Trigonal Y2Pt3NiAl2 from first principles

The starting structure is a calculated one from the Open Quantum Materials Database.

Method
The geometry is from r2SCAN (our DFT code, 500 eV cutoff) under symmetry constraints. Values from PBEsol (our DFT code) follow a separate relaxation.

Computing times, on virtual CPUs of a shared AMD EPYC server
Method | k-points | One run
r2SCAN (our DFT code) | 10×10×4 | 86 s on 1 CPU
PBEsol (our DFT code) | 10×10×4 | 59 s on 1 CPU
TM (VASP) | 10×10×4 | not given
r2SCAN+rVV10 (our DFT code) | 10×10×4 | 43 s on 1 CPU
HSE06 (our DFT code) | 8×8×3 | 54 s on 4 CPUs
N12-SX (VASP) | 8×8×4 | not given
PBEsol+DMFT (w2dynamics) | 10×10×4 | not given
One run is the wall time to compute the 8-atom cell from scratch, at fixed geometry with those k-points, plus any analysis of its bands, orbitals and charges, which differs between methods. N12-SX (VASP) takes its exact exchange from every second k-point along each axis. DMFT's k-points and times are for primitive cells, which can have fewer atoms, and one run covers its bands and all the iterations of its loop.

The properties listed below are for a state with no moment on Ni. The resistivity is only the part that phonons cause in a perfect, ordered crystal, by the Boltzmann equation with harmonic phonons and no thermal expansion. In tests, half of 74 compounds measured 1.1 to 2 times r2SCAN's value, or 1.2 to 2.1 times PBEsol's, in part from their defects. A quarter measured more, carbides often several times as much, and a few about a third less than was computed. Spin-orbit coupling is left out, and can matter with Pt: in tests with Ta, W, Re, Ir and Pt, leaving it out put the resistivity 4 to 36% low. The mean over directions is the inverse of the mean conductivity, and is near a polycrystal's value.

Structure
data_Y2Pt3NiAl2
_symmetry_space_group_name_H-M 'P3m1'
_symmetry_Int_Tables_number 156
_cell_length_a 4.272
_cell_length_b 4.272
_cell_length_c 9.187
_cell_angle_alpha 90
_cell_angle_beta 90
_cell_angle_gamma 120
loop_
_atom_site_label
_atom_site_fract_x
_atom_site_fract_y
_atom_site_fract_z
Al1 0.6667 0.3333 0.2479
Al2 0.6667 0.3333 0.7444
Ni1 0 0 0.3179
Y1 0 0 0.0001
Y2 0.3333 0.6667 0.4922
Pt1 0 0 0.658
Pt2 0.3333 0.6667 0.1784
Pt3 0.3333 0.6667 0.8268

Stability
At 0 K, r2SCAN finds no imaginary vibration in a supercell of 256 atoms.

Properties
Property | Method and value
Formation energy (eV/atom) | r2SCAN gives −1.098, PBEsol gives −1.017
Volume per atom (Å³) | r2SCAN gives 18.15, PBEsol gives 17.74
Resistivity from phonons at 300 K (mean over directions), in μΩ cm | r2SCAN gives 20.5, PBEsol gives 20.4
Bulk modulus (GPa) | PBEsol gives 129

It has no band gap in r2SCAN. It has none in HSE06 or N12-SX either. Dynamical mean-field theory (PBEsol+DMFT in w2dynamics; U = 8.5 eV and J = 0.93 eV on Ni d) describes the paramagnet at 600 K. Such results depend on U and J. The paramagnet is a Fermi liquid. It has a mass enhancement of 1.1 and no large unscreened d moment.